Relaxed structures: Li2FeCoP2

In Li2FeCoP2, one Li atom in 8 was replaced by Na, Ni or Cu. All runs used one cell of 24 atoms, in which the atoms and the lattice relaxed.

Na substituting for Li in Li2FeCoP2 (P-4m2), 1 in 8, relaxed in PBE (VASP):
24
Lattice="0 7.382 0 -7.3798 0 0 3.6899 3.691 5.9705" pbc="T T T"
Li -3.719 1.816 0.945
Li 0.03 1.816 0.945
Li -3.719 5.566 0.945
Li 0.03 5.566 0.945
P -5.535 3.691 1.722
P -5.535 7.382 1.742
P -1.845 7.382 1.724
P -1.845 3.691 1.84
Co -5.535 1.854 2.958
Fe -3.703 3.691 2.985
Fe 0.013 3.691 2.985
Co -5.535 5.528 2.958
Co -1.845 5.549 2.988
Fe -3.679 7.382 2.963
Fe -0.011 7.382 2.963
Co -1.845 9.215 2.988
P -3.684 5.528 4.204
P -0.006 5.528 4.204
P -3.684 9.236 4.204
P -0.006 9.236 4.204
Li -1.845 3.691 5.01
Li 1.845 3.691 5.018
Li -1.845 7.382 5.021
Na 1.845 7.382 5.183

Ni substituting for Li in Li2FeCoP2 (P-4m2), 1 in 8, relaxed in PBE (VASP):
24
Lattice="0 7.2881 0 -7.2978 0 0 3.6489 3.6441 5.7427" pbc="T T T"
Li -3.618 1.858 0.877
Li -0.031 1.858 0.877
Li -3.618 5.43 0.877
Li -0.031 5.43 0.877
P -1.824 3.644 1.522
P -5.473 7.288 1.63
P -1.824 7.288 1.643
P -5.473 3.644 1.659
Co -1.824 1.836 2.858
Fe -3.63 3.644 2.867
Fe -0.019 3.644 2.867
Co -1.824 5.453 2.858
Co 1.824 5.478 2.884
Fe -3.662 7.288 2.877
Fe 0.014 7.288 2.877
Co 1.824 9.099 2.884
P -3.661 5.482 4.114
P 0.012 5.482 4.114
P -3.661 9.094 4.114
P 0.012 9.094 4.114
Li -1.824 3.644 4.86
Li 1.824 3.644 4.852
Li -1.824 7.288 4.856
Ni 1.824 7.288 4.953

Cu substituting for Li in Li2FeCoP2 (P-4m2), 1 in 8, relaxed in PBE (VASP):
24
Lattice="0 7.3243 0 -7.3272 0 0 3.6636 3.6622 5.7618" pbc="T T T"
Li -3.661 1.835 0.889
Li -0.003 1.835 0.889
Li -3.661 5.489 0.889
Li -0.003 5.489 0.889
P -1.832 3.662 1.545
P -5.495 3.662 1.669
P -5.495 7.324 1.658
P -1.832 7.324 1.657
Co -1.832 1.844 2.846
Co -1.832 5.48 2.846
Fe -3.647 3.662 2.854
Fe -0.017 3.662 2.854
Co 1.832 5.502 2.915
Fe -3.675 7.324 2.909
Fe 0.011 7.324 2.909
Co 1.832 9.146 2.915
P -3.647 5.481 4.116
P -0.017 5.481 4.116
P -3.647 9.167 4.116
P -0.017 9.167 4.116
Li -1.832 3.662 4.872
Li 1.832 3.662 4.863
Li -1.832 7.324 4.868
Cu 1.832 7.324 4.944
